Relaxed structures: Ti2CN

A uniaxial stress strained Ti2CN along [1-100]. Positive strain is tensile. Indices refer to the conventional cell of the ordered crystal (R-3m). On the cubic axes of the simpler crystal in which C and N aren't told apart, [1-100] is of the type <211>. The atoms and the rest of the lattice relaxed, so that the only stress is the imposed one.

Ti2CN (R-3m), +1.5% uniaxial strain along [1-100], relaxed in PBE (GPAW):
{"group": "C2/m", "cell": {"a": 5.332, "b": 3.024, "c": 5.261, "beta": 109.73}, "sites": [["C", "2a", 0, 0, 0], ["N", "2d", 0, 0.5, 0.5], ["Ti", "4i", 0.25, 0.5, 0.2478]]}

Ti2CN (R-3m), +3% uniaxial strain along [1-100], relaxed in PBE (GPAW):
{"group": "C2/m", "cell": {"a": 5.411, "b": 3.016, "c": 5.258, "beta": 110.11}, "sites": [["C", "2a", 0, 0, 0], ["N", "2d", 0, 0.5, 0.5], ["Ti", "4i", 0.2492, 0, 0.7521]]}

Ti2CN (R-3m), +4.5% uniaxial strain along [1-100], relaxed in PBE (GPAW):
{"group": "C2/m", "cell": {"a": 5.49, "b": 3.008, "c": 5.258, "beta": 110.57}, "sites": [["C", "2a", 0, 0, 0], ["N", "2d", 0, 0.5, 0.5], ["Ti", "4i", 0.2481, 0, 0.7521]]}

Ti2CN (R-3m), +4.5% uniaxial strain along [1-100], other dimensions held, relaxed in PBE (GPAW):
{"group": "C2/m", "cell": {"a": 5.49, "b": 3.033, "c": 5.295, "beta": 110.22}, "sites": [["C", "2a", 0, 0, 0], ["N", "2d", 0, 0.5, 0.5], ["Ti", "4i", 0.2487, 0, 0.7524]]}
